Relaxed structures: Mo3ReS4Se4

In Mo3ReS4Se4, one Mo atom in 6 (next to 4 S and 2 Se) was replaced by Sc or W. All runs used one cell of 24 atoms, in which the atoms and the lattice relaxed.

Sc substituting for Mo (next to 4 S and 2 Se) in Mo3ReS4Se4 (Imm2), 1 in 6, relaxed in r2SCAN+rVV10:
24
Lattice="6.5345 0 0 3.2673 0 -5.6688 -1.6336 12.6627 -2.8344" pbc="T T T"
S 3.311 11.104 -7.543
S 6.49 11.104 -7.543
S 4.9 4.834 -6.664
S 8.169 4.834 -6.663
Se 4.901 8.026 -6.674
Se 8.168 8.023 -6.671
Mo 1.634 6.332 -4.778
Mo 4.901 6.332 -4.779
S 4.945 1.558 -4.709
S 8.124 1.558 -4.709
Se 4.901 11.06 -4.673
Se 1.634 10.993 -4.59
Mo 6.534 0 -3.825
Se 3.268 4.64 -3.837
Se 6.534 4.637 -3.84
S 3.268 7.829 -3.829
S 6.534 7.829 -3.829
Sc 3.267 0 -3.746
Mo 0 6.331 -1.944
Mo 3.267 6.331 -1.943
Se 6.534 1.603 -1.838
Se 3.267 1.67 -1.756
Re 1.645 0 -0.827
Re 4.89 0 -0.827

Sc substituting for Mo (next to 4 S and 2 Se) in Mo3ReS4Se4 (Imm2), 1 in 6, relaxed in rVV10:
24
Lattice="6.6306 0 0 3.3153 0 -5.7482 -1.6577 12.692 -2.8741" pbc="T T T"
S 3.356 11.114 -7.633
S 6.59 11.114 -7.633
S 4.972 4.832 -6.768
S 8.289 4.831 -6.768
Se 4.973 8.073 -6.78
Se 8.289 8.07 -6.777
Mo 1.658 6.346 -4.855
Mo 4.973 6.347 -4.857
S 5.013 1.578 -4.759
S 8.248 1.578 -4.759
Se 1.658 10.99 -4.65
Se 4.973 11.057 -4.729
Mo 6.631 0 -3.872
Se 3.316 4.622 -3.903
Se 6.63 4.619 -3.905
S 3.316 7.861 -3.893
S 6.63 7.86 -3.894
Sc 3.315 0 -3.788
Mo 0 6.345 -1.983
Mo 3.315 6.346 -1.981
Se 6.631 1.635 -1.855
Se 3.315 1.702 -1.776
Re 1.67 0 -0.825
Re 4.96 0 -0.825

W substituting for Mo (next to 4 S and 2 Se) in Mo3ReS4Se4 (Imm2), 1 in 6, relaxed in r2SCAN+rVV10:
24
Lattice="6.4462 0 0 3.223 0 -5.6234 -1.6116 12.7736 -2.8117" pbc="T T T"
S 3.221 11.175 -7.47
S 6.448 11.177 -7.471
S 4.835 4.874 -6.58
S 8.058 4.874 -6.58
Se 4.835 8.091 -6.585
Se 8.057 8.091 -6.586
S 4.833 1.598 -4.659
S 8.059 1.596 -4.66
Mo 1.611 6.387 -4.711
Mo 4.835 6.387 -4.711
Se 1.611 11.147 -4.69
Se 4.835 11.185 -4.649
W 3.224 0 -3.868
Mo 6.445 0 -3.862
Se 3.223 4.683 -3.775
Se 6.446 4.682 -3.773
S 3.223 7.899 -3.769
S 6.446 7.9 -3.768
Se 3.222 1.626 -1.879
Mo 0 6.386 -1.899
Mo 3.223 6.386 -1.899
Se 6.447 1.588 -1.838
Re 1.649 0 -0.767
Re 4.797 0 -0.77

W substituting for Mo (next to 4 S and 2 Se) in Mo3ReS4Se4 (Imm2), 1 in 6, relaxed in rVV10:
24
Lattice="6.537 0 0 3.2685 0 -5.7062 -1.6343 12.8001 -2.8531" pbc="T T T"
S 3.264 11.175 -7.571
S 6.541 11.177 -7.572
S 4.903 4.868 -6.683
S 8.171 4.869 -6.684
Se 4.903 8.137 -6.69
Se 8.171 8.136 -6.691
Mo 1.634 6.401 -4.788
Mo 4.903 6.401 -4.787
S 4.899 1.625 -4.718
S 8.176 1.623 -4.719
Se 1.634 11.145 -4.746
Se 4.903 11.173 -4.722
W 3.269 0 -3.917
Mo 6.536 0 -3.92
Se 3.268 4.664 -3.838
Se 6.537 4.663 -3.837
S 3.269 7.931 -3.831
S 6.537 7.932 -3.83
Se 6.537 1.627 -1.869
Se 3.268 1.655 -1.893
Mo 0 6.399 -1.934
Mo 3.268 6.399 -1.935
Re 1.659 0 -0.768
Re 4.878 0 -0.77
